Relaxed structures: TaNb4N5

Biaxial strain was applied to TaNb4N5 in the (001) plane. Positive strain is tensile. Indices refer to the conventional cell of the ordered crystal (Cm). On the hexagonal axes of the simpler crystal in which Nb and Ta aren't told apart, (001) is of the type {20-21}. The atoms and the rest of the lattice relaxed, so that the only stress is the imposed one.

TaNb4N5 (Cm), relaxed in r2SCAN (VASP):
{"group": "Cm", "cell": {"a": 12.6, "b": 2.951, "c": 5.865, "beta": 95.48}, "sites": [["N", "2a", 0.0345, 0.5, 0.1343], ["N", "2a", 0.1332, 0, 0.5311], ["N", "2a", 0.2331, 0.5, 0.9359], ["N", "2a", 0.3325, 0, 0.332], ["N", "2a", 0.4334, 0.5, 0.7333], ["Nb", "2a", 0.0665, 0.5, 0.7654], ["Nb", "2a", 0.2666, 0.5, 0.5672], ["Nb", "2a", 0.3671, 0, 0.9666], ["Nb", "2a", 0.4662, 0.5, 0.3666], ["Ta", "2a", 0.1669, 0, 0.1675]]}

TaNb4N5 (Cm), relaxed in PBEsol (VASP):
{"group": "Cm", "cell": {"a": 12.515, "b": 2.933, "c": 5.828, "beta": 95.44}, "sites": [["N", "2a", 0.0665, 0, 0.2667], ["N", "2a", 0.1674, 0.5, 0.6677], ["N", "2a", 0.2668, 0, 0.0646], ["N", "2a", 0.3669, 0.5, 0.4685], ["N", "2a", 0.4658, 0, 0.8658], ["Nb", "2a", 0.0338, 0, 0.6333], ["Nb", "2a", 0.1329, 0.5, 0.0334], ["Nb", "2a", 0.2334, 0, 0.4327], ["Nb", "2a", 0.4335, 0, 0.2346], ["Ta", "2a", 0.3331, 0.5, 0.8326]]}

TaNb4N5 (Cm), -3% biaxial strain in the (001) plane, relaxed in r2SCAN (VASP):
{"group": "Cm", "cell": {"a": 12.222, "b": 2.862, "c": 5.977, "beta": 95.39}, "sites": [["N", "2a", 0.0669, 0, 0.2672], ["N", "2a", 0.1677, 0.5, 0.6684], ["N", "2a", 0.267, 0, 0.0644], ["N", "2a", 0.3671, 0.5, 0.4693], ["N", "2a", 0.4661, 0, 0.866], ["Nb", "2a", 0.0335, 0, 0.6329], ["Nb", "2a", 0.1326, 0.5, 0.0329], ["Nb", "2a", 0.2331, 0, 0.4327], ["Nb", "2a", 0.4331, 0, 0.2342], ["Ta", "2a", 0.3329, 0.5, 0.8321]]}

TaNb4N5 (Cm), -3% biaxial strain in the (001) plane, relaxed in PBEsol (VASP):
{"group": "Cm", "cell": {"a": 12.139, "b": 2.845, "c": 5.941, "beta": 95.3}, "sites": [["N", "2a", 0.0336, 0.5, 0.1337], ["N", "2a", 0.1328, 0, 0.5309], ["N", "2a", 0.233, 0.5, 0.9347], ["N", "2a", 0.3324, 0, 0.3316], ["N", "2a", 0.4331, 0.5, 0.7326], ["Nb", "2a", 0.0669, 0.5, 0.7661], ["Nb", "2a", 0.267, 0.5, 0.5677], ["Nb", "2a", 0.3674, 0, 0.9673], ["Nb", "2a", 0.4666, 0.5, 0.3674], ["Ta", "2a", 0.1672, 0, 0.1681]]}

TaNb4N5 (Cm), -1.5% biaxial strain in the (001) plane, relaxed in r2SCAN (VASP):
{"group": "Cm", "cell": {"a": 12.411, "b": 2.907, "c": 5.92, "beta": 95.43}, "sites": [["N", "2a", 0.0343, 0.5, 0.1341], ["N", "2a", 0.1331, 0, 0.5309], ["N", "2a", 0.2331, 0.5, 0.9357], ["N", "2a", 0.3325, 0, 0.3318], ["N", "2a", 0.4333, 0.5, 0.7331], ["Nb", "2a", 0.0667, 0.5, 0.7656], ["Nb", "2a", 0.2667, 0.5, 0.5673], ["Nb", "2a", 0.3672, 0, 0.9668], ["Nb", "2a", 0.4663, 0.5, 0.3669], ["Ta", "2a", 0.167, 0, 0.1678]]}

TaNb4N5 (Cm), -1.5% biaxial strain in the (001) plane, relaxed in PBEsol (VASP):
{"group": "Cm", "cell": {"a": 12.327, "b": 2.889, "c": 5.884, "beta": 95.36}, "sites": [["N", "2a", 0.034, 0.5, 0.1338], ["N", "2a", 0.133, 0, 0.5312], ["N", "2a", 0.2331, 0.5, 0.935], ["N", "2a", 0.3325, 0, 0.3319], ["N", "2a", 0.4333, 0.5, 0.7329], ["Nb", "2a", 0.0667, 0.5, 0.7658], ["Nb", "2a", 0.2668, 0.5, 0.5675], ["Nb", "2a", 0.3672, 0, 0.967], ["Nb", "2a", 0.4664, 0.5, 0.3671], ["Ta", "2a", 0.167, 0, 0.1678]]}

TaNb4N5 (Cm), +1.5% biaxial strain in the (001) plane, relaxed in r2SCAN (VASP):
{"group": "Cm", "cell": {"a": 12.789, "b": 2.995, "c": 5.814, "beta": 95.48}, "sites": [["N", "2a", 0.0346, 0.5, 0.1346], ["N", "2a", 0.1332, 0, 0.5313], ["N", "2a", 0.233, 0.5, 0.9361], ["N", "2a", 0.3324, 0, 0.3322], ["N", "2a", 0.4335, 0.5, 0.7336], ["Nb", "2a", 0.0665, 0.5, 0.7651], ["Nb", "2a", 0.2666, 0.5, 0.5671], ["Nb", "2a", 0.367, 0, 0.9663], ["Nb", "2a", 0.4663, 0.5, 0.3663], ["Ta", "2a", 0.1669, 0, 0.1673]]}

TaNb4N5 (Cm), +1.5% biaxial strain in the (001) plane, relaxed in PBEsol (VASP):
{"group": "Cm", "cell": {"a": 12.703, "b": 2.977, "c": 5.776, "beta": 95.48}, "sites": [["N", "2a", 0.0344, 0.5, 0.1346], ["N", "2a", 0.1332, 0, 0.532], ["N", "2a", 0.2332, 0.5, 0.9358], ["N", "2a", 0.3326, 0, 0.3326], ["N", "2a", 0.4335, 0.5, 0.7337], ["Nb", "2a", 0.0665, 0.5, 0.765], ["Nb", "2a", 0.2666, 0.5, 0.567], ["Nb", "2a", 0.367, 0, 0.9661], ["Nb", "2a", 0.4662, 0.5, 0.3662], ["Ta", "2a", 0.1668, 0, 0.167]]}

TaNb4N5 (Cm), +3% biaxial strain in the (001) plane, relaxed in r2SCAN (VASP):
{"group": "Cm", "cell": {"a": 12.978, "b": 3.039, "c": 5.766, "beta": 95.44}, "sites": [["N", "2a", 0.0347, 0.5, 0.1348], ["N", "2a", 0.1331, 0, 0.5315], ["N", "2a", 0.2328, 0.5, 0.9364], ["N", "2a", 0.3322, 0, 0.3324], ["N", "2a", 0.4334, 0.5, 0.7338], ["Nb", "2a", 0.0666, 0.5, 0.7649], ["Nb", "2a", 0.2667, 0.5, 0.5669], ["Nb", "2a", 0.3671, 0, 0.9661], ["Nb", "2a", 0.4664, 0.5, 0.3661], ["Ta", "2a", 0.167, 0, 0.1671]]}

TaNb4N5 (Cm), +3% biaxial strain in the (001) plane, relaxed in PBEsol (VASP):
{"group": "Cm", "cell": {"a": 12.89, "b": 3.021, "c": 5.728, "beta": 95.46}, "sites": [["N", "2a", 0.0345, 0.5, 0.1349], ["N", "2a", 0.1331, 0, 0.5323], ["N", "2a", 0.2331, 0.5, 0.9362], ["N", "2a", 0.3324, 0, 0.3329], ["N", "2a", 0.4335, 0.5, 0.7341], ["Nb", "2a", 0.0665, 0.5, 0.7646], ["Nb", "2a", 0.2667, 0.5, 0.5667], ["Nb", "2a", 0.367, 0, 0.9658], ["Nb", "2a", 0.4663, 0.5, 0.3658], ["Ta", "2a", 0.1669, 0, 0.1667]]}

TaNb4N5 (Cm), +3% biaxial strain in the (001) plane, other dimensions held, relaxed in r2SCAN (VASP):
{"group": "Cm", "cell": {"a": 12.978, "b": 3.039, "c": 5.866, "beta": 95.64}, "sites": [["N", "2a", 0.0348, 0.5, 0.1345], ["N", "2a", 0.1331, 0, 0.5309], ["N", "2a", 0.2328, 0.5, 0.9363], ["N", "2a", 0.3322, 0, 0.332], ["N", "2a", 0.4334, 0.5, 0.7334], ["Nb", "2a", 0.0666, 0.5, 0.7653], ["Nb", "2a", 0.2667, 0.5, 0.5671], ["Nb", "2a", 0.3671, 0, 0.9665], ["Nb", "2a", 0.4664, 0.5, 0.3665], ["Ta", "2a", 0.167, 0, 0.1676]]}

TaNb4N5 (Cm), +3% biaxial strain in the (001) plane, other dimensions held, relaxed in PBEsol (VASP):
{"group": "Cm", "cell": {"a": 12.89, "b": 3.021, "c": 5.83, "beta": 95.61}, "sites": [["N", "2a", 0.0345, 0.5, 0.1345], ["N", "2a", 0.1332, 0, 0.5316], ["N", "2a", 0.2331, 0.5, 0.9359], ["N", "2a", 0.3324, 0, 0.3324], ["N", "2a", 0.4335, 0.5, 0.7336], ["Nb", "2a", 0.0665, 0.5, 0.7651], ["Nb", "2a", 0.2666, 0.5, 0.567], ["Nb", "2a", 0.367, 0, 0.9662], ["Nb", "2a", 0.4663, 0.5, 0.3663], ["Ta", "2a", 0.1669, 0, 0.1672]]}
